Relaxed structures: CaGe3

Films of CaGe3 were cut with (100) or (101) faces. Each has the bulk's composition, and bare surfaces. The in-plane lattice was held at the bulk's, and all atoms relaxed.

CaGe3 (I4/mmm), relaxed in r2SCAN:
{"group": "I4/mmm", "cell": {"a": 7.66, "c": 11.315}, "sites": [["Ca", "4d", 0, 0.5, 0.25], ["Ca", "4e", 0, 0, 0.168], ["Ge", "8i", 0, 0.3333, 0], ["Ge", "16m", 0.1838, 0.1838, 0.3854]]}

CaGe3 (I4/mmm), relaxed in PBEsol:
{"group": "I4/mmm", "cell": {"a": 7.602, "c": 11.119}, "sites": [["Ca", "4d", 0, 0.5, 0.25], ["Ca", "4e", 0, 0, 0.1657], ["Ge", "8i", 0, 0.3307, 0], ["Ge", "16m", 0.1835, 0.1835, 0.3813]]}

CaGe3 (I4/mmm), relaxed in r2SCAN+rVV10:
{"group": "I4/mmm", "cell": {"a": 7.627, "c": 11.243}, "sites": [["Ca", "4d", 0, 0.5, 0.25], ["Ca", "4e", 0, 0, 0.1673], ["Ge", "8i", 0, 0.3327, 0], ["Ge", "16m", 0.1838, 0.1838, 0.3844]]}

The (100) surface of CaGe3 (I4/mmm), 7.6 Å film, relaxed in r2SCAN:
32
Lattice="7.6601 0 0 0 11.3131 0 0 0 19.5913" pbc="T T F"
Ge 0 0 6.433
Ge 2.477 1.247 7.003
Ge 5.183 1.247 7.003
Ge 2.477 10.066 7.003
Ge 5.183 10.066 7.003
Ca 0 2.805 7.717
Ca 0 8.508 7.717
Ca 3.83 3.774 7.985
Ca 3.83 7.54 7.985
Ge 1.325 5.657 8.074
Ge 6.335 5.657 8.074
Ge 0 0 9.031
Ge 2.332 1.639 9.516
Ge 5.328 1.639 9.516
Ge 2.332 9.674 9.516
Ge 5.328 9.674 9.516
Ge 1.498 4.017 10.076
Ge 6.162 4.017 10.076
Ge 1.498 7.296 10.076
Ge 6.162 7.296 10.076
Ge 3.83 5.657 10.56
Ge 2.505 0 11.517
Ge 5.155 0 11.517
Ca 0 1.883 11.606
Ca 0 9.43 11.606
Ca 3.83 2.852 11.875
Ca 3.83 8.462 11.875
Ge 1.353 4.41 12.588
Ge 6.307 4.41 12.588
Ge 1.353 6.903 12.588
Ge 6.307 6.903 12.588
Ge 3.83 5.657 13.158

The (100) surface of CaGe3 (I4/mmm), 7.6 Å film, relaxed in PBEsol:
32
Lattice="7.6018 0 0 0 11.119 0 0 0 19.5913" pbc="T T F"
Ge 0 0 6.398
Ge 2.458 1.249 6.968
Ge 5.144 1.249 6.968
Ge 2.458 9.87 6.968
Ge 5.144 9.87 6.968
Ca 0 2.767 7.745
Ca 0 8.352 7.745
Ca 3.801 3.713 8.004
Ge 1.321 5.559 8.032
Ge 6.281 5.559 8.032
Ca 3.801 7.406 8.004
Ge 0 0 9.011
Ge 2.335 1.578 9.504
Ge 5.267 1.578 9.504
Ge 2.335 9.541 9.504
Ge 5.267 9.541 9.504
Ge 1.466 3.981 10.087
Ge 6.136 3.981 10.087
Ge 1.466 7.138 10.087
Ge 6.136 7.138 10.087
Ge 3.801 5.559 10.58
Ge 2.48 0 11.56
Ge 5.122 0 11.56
Ca 0 1.846 11.587
Ca 0 9.273 11.587
Ca 3.801 2.792 11.846
Ca 3.801 8.327 11.846
Ge 1.343 4.311 12.624
Ge 6.258 4.311 12.624
Ge 1.343 6.808 12.624
Ge 6.258 6.808 12.624
Ge 3.801 5.559 13.193

The (101) surface of CaGe3 (I4/mmm), 12.6 Å film, relaxed in r2SCAN:
32
Lattice="7.8316 0.0215 0 -3.7645 6.6713 0 0 0 24.7374" pbc="T T F"
Ge 1.406 2.506 6.466
Ge -0.893 6.58 6.466
Ge 1.262 5.11 7.269
Ge 4.857 1.125 7.49
Ge 3.474 3.576 7.49
Ca 4.047 6.681 7.662
Ca -1.297 3.666 8.163
Ge 2.958 0.12 9.028
Ge 1.632 2.469 9.028
Ge 7.137 1.227 10.446
Ca 1.558 5.277 10.422
Ge 4.74 5.475 10.446
Ca 4.146 2.34 10.781
Ge -1.005 3.83 11.295
Ge 1.085 2.189 11.978
Ge -1.33 6.468 11.978
Ge 5.929 0.525 12.76
Ge 3.515 4.804 12.76
Ge 5.605 3.163 13.443
Ca 0.454 4.654 13.956
Ge -0.14 1.518 14.291
Ca 3.041 1.716 14.315
Ge -2.538 5.766 14.291
Ge 5.406 0.202 15.709
Ge 2.968 4.524 15.709
Ca 5.896 3.327 16.575
Ca 0.553 0.312 17.076
Ge 1.126 3.418 17.247
Ge -0.257 5.868 17.247
Ge 3.338 1.884 17.468
Ge 5.492 0.413 18.271
Ge 3.193 4.488 18.271

The (101) surface of CaGe3 (I4/mmm), 12.6 Å film, relaxed in PBEsol:
32
Lattice="7.7331 -0.0006 0 -3.7358 6.6205 0 0 0 24.7374" pbc="T T F"
Ge 1.403 2.449 6.529
Ge -0.914 6.556 6.529
Ge 1.208 5.046 7.352
Ge 4.806 1.114 7.639
Ge 3.438 3.538 7.639
Ca 3.96 6.599 7.686
Ca -1.3 3.631 8.206
Ge 2.866 0.067 9.108
Ge 1.539 2.418 9.108
Ge 7.018 1.176 10.444
Ca 1.527 5.226 10.435
Ge 4.635 5.399 10.444
Ca 4.085 2.305 10.796
Ge -0.999 3.8 11.291
Ge 1.09 2.204 11.967
Ge -1.286 6.414 11.967
Ge 5.808 0.502 12.771
Ge 3.432 4.712 12.771
Ge 5.522 3.116 13.447
Ca 0.437 4.611 13.942
Ge -0.113 1.517 14.293
Ca 2.995 1.69 14.302
Ge -2.496 5.74 14.293
Ge 5.392 0.228 15.63
Ge 2.983 4.498 15.63
Ca 5.822 3.285 16.532
Ca 0.563 0.318 17.051
Ge 1.084 3.378 17.099
Ge -0.284 5.802 17.099
Ge 3.314 1.87 17.386
Ge 5.437 0.36 18.209
Ge 3.119 4.467 18.209

The (101) surface of CaGe3 (I4/mmm), 12.6 Å film, relaxed in r2SCAN+rVV10:
32
Lattice="7.7903 0.0177 0 -3.7477 6.6416 0 0 0 24.7374" pbc="T T F"
Ge 1.388 2.484 6.49
Ge -0.903 6.546 6.49
Ge 1.237 5.076 7.316
Ge 4.825 1.117 7.527
Ge 3.45 3.553 7.527
Ca 4.009 6.64 7.673
Ca -1.305 3.642 8.179
Ge 2.922 0.105 9.051
Ge 1.601 2.447 9.051
Ca 1.548 5.251 10.438
Ge 7.09 1.21 10.452
Ge 4.701 5.444 10.452
Ca 4.121 2.325 10.784
Ge -1.003 3.812 11.297
Ge 1.084 2.193 11.967
Ge -1.31 6.436 11.967
Ge 5.882 0.522 12.771
Ge 3.488 4.765 12.771
Ge 5.575 3.146 13.44
Ca 0.451 4.633 13.954
Ge -0.129 1.514 14.286
Ca 3.024 1.707 14.3
Ge -2.518 5.748 14.286
Ge 5.398 0.211 15.687
Ge 2.971 4.511 15.687
Ca 5.877 3.317 16.559
Ca 0.563 0.318 17.064
Ge 1.122 3.405 17.21
Ge -0.253 5.841 17.21
Ge 3.335 1.882 17.421
Ge 5.475 0.412 18.248
Ge 3.184 4.474 18.248
